Crystal record: InGeTe3 (P21/m)

The starting structure is a calculated one from the Alexandria database (agm003725129).

Structure relaxed by PBEsol in our DFT code. Also run on that structure: the hybrid HSE06 (our DFT code). Relaxed separately: the machine-learned potential MACE-MPA-0 and r2SCAN (our DFT code).

Computing times, on virtual CPUs of a shared AMD EPYC server
Method | k-points | One run
PBEsol (our DFT code) | 6×8×3 | 70 s on 1 CPU
r2SCAN (our DFT code) | 6×8×3 | 80 s on 2 CPUs
HSE06 (our DFT code) | 6×8×3 | 2.9 min on 8 CPUs
MACE-MPA-0 | n/a | under 1 s on 1 CPU
One run is the wall time to compute the 10-atom cell from scratch, at fixed geometry with those k-points, plus any analysis of its bands, orbitals and charges, which differs between methods.

HSE06 tends to make a metal's bands too wide and its moments too large, so a GGA is often nearer to measurement. The density of states is a broadened average over interpolated bands, and can be 20% or more from the value at the Fermi level itself.

The crystal is monoclinic (P21/m). Its primitive cell in POSCAR format:
InGeTe3
1.0
5.587 0 -0.0812
0 4.2464 0
-0.7223 0 12.6062
Ge In Te
2 2 6
Direct
0.7495 0.75 0.9462
0.2505 0.25 0.0538
0.0236 0.75 0.3798
0.9764 0.25 0.6202
0.2356 0.75 0.9022
0.7644 0.25 0.0978
0.2978 0.75 0.584
0.7022 0.25 0.416
0.3195 0.75 0.2131
0.6805 0.25 0.7869

Property | PBEsol | HSE06 | MACE-MPA-0 | r2SCAN
Formation energy (eV/atom) | −0.107 | n/a | −0.168 | −0.158
Volume per atom (Å³) | 29.88 | n/a | 33.46 | 31.89
Bulk modulus (GPa) | n/a | n/a | 19 | n/a
Density of states at E_F (states/eV per atom) | 0.36 | 0.23 | n/a | 0.35
Highest phonon at Γ (cm⁻¹) | 185 | n/a | 178 | 194

It has no band gap in PBEsol, and the states at the Fermi level are mainly Te p. It has none in HSE06 either.

A sample of this composition has been made, with a cell that fits R-3 (Lefèvre et al., 2017).

At 0 K, PBEsol finds almost no stiffness against one strain, though local-orbital LDA in the program SIESTA finds no imaginary vibration at the zone centre.